Magnetic moments of Ti2Tc3Mn (Cmcm)

The starting structure is that of ZrTc2 (P63/mmc), with the Tc on one of its sites replaced by Mn, and Zr replaced by Ti.

Method
VASP relaxed the atoms and the lattice in PBE, with PBE PAW potentials (Ti_pv, Mn_pv, Tc_pv), a 520 eV cutoff, Gaussian smearing of 0.1 eV and 5×3×3 k-points along the computed cell's own vectors. The spins are collinear and spin–orbit coupling is left out, so no moment has an orbital part. An atom's moment is the part within a sphere round it, so the atoms' moments needn't add up to the cell's. In a test, such moments on V to Ni lay typically 0.2 to 0.4 μB from measured ordered moments. In a test, a search of spin orders like the one below ended with antiparallel spins for three in four known antiferromagnets, and with parallel ones for seven in eight ferromagnets.

Computing times, on virtual CPUs of a shared server
Method | k-points | Work | Runs | Total CPU time
PBE (VASP) | 5×3×3 | 1 cell of 24 atoms, relaxed | 8 | 7.3 h
A total includes any relaxation, mostly from another method's geometry, and further runs for band edges, spin states, other properties or references, whose cells and meshes can differ.

The relaxed crystal lies within 0.1 Å of the higher symmetry P63/mmc. In a test of crystals so near a higher symmetry, about one in twenty had stopped over 1 meV per atom short of its minimum. The PBE formation energy is against the pure elements, each relaxed by the same method, and has no fitted corrections. In a test on known compounds, such values lay typically 0.05 eV per atom from measured enthalpies, and over 0.18 in one case of ten. It doesn't show whether the crystal is stable against other compounds.

Structure
The crystal is orthorhombic (Cmcm). Its 24-atom cell in fractional coordinates:
a, b, c = 5.09, 8.15, 8.777 Å; α, β, γ = 90°, 90°, 90°
Ti 0 0.0646 0.6668
Ti 0.5 0.9354 0.8332
Ti 0.5 0.5646 0.8332
Ti 0 0.4354 0.6668
Ti 0.5 0.0646 0.1668
Ti 0 0.9354 0.3332
Ti 0 0.5646 0.3332
Ti 0.5 0.4354 0.1668
Mn 0 0 0
Mn 0 0.5 0
Mn 0.5 0 0.5
Mn 0.5 0.5 0.5
Tc 0.2559 0.25 0.9149
Tc 0.5 0.25 0.6701
Tc 0.7441 0.25 0.9149
Tc 0.2441 0.75 0.5851
Tc 0 0.75 0.8299
Tc 0.7559 0.75 0.5851
Tc 0.7559 0.25 0.4149
Tc 0 0.25 0.1701
Tc 0.2441 0.25 0.4149
Tc 0.7441 0.75 0.0851
Tc 0.5 0.75 0.3299
Tc 0.2559 0.75 0.0851

Spin moments in μB, in the same order of atoms:
PBE: 0.03 −0.03 0.03 −0.03 −0.03 0.03 −0.03 0.03 1.79 −1.79 −1.79 1.79 0.00 0.00 0.00 0.00 0.00 0.00 0.00 0.00 0.00 0.00 0.00 0.00

Results
Property | Method and value
Net spin moment of the 24-atom cell | PBE gives 0.00 μB
Formation energy | PBE gives −0.208 eV/atom
Volume | PBE gives 15.17 Å³ per atom

In PBE the state given has antiparallel spins that cancel, and no gap or one of under 0.1 eV. Its spins started with sizes of 4 μB on Mn. The cell was doubled to hold this order. The crystal was first relaxed from a start with parallel spins, and two other patterns of signs were then tried at that geometry. The lower lay 15 meV per atom of Mn below the first state, so it was relaxed in its turn and is the one given. The first had parallel spins, with a net moment of 5.47 μB for this cell. An order that wasn't tried may lie lower. The relaxation kept the symmetry of the atoms and their starting spins. Any distortions of under 0.02 Å were then averaged out. The crystal started in the space group P63/mmc and ended in Cmcm. That change may belong to this one state at 0 K, and need not be seen in a sample.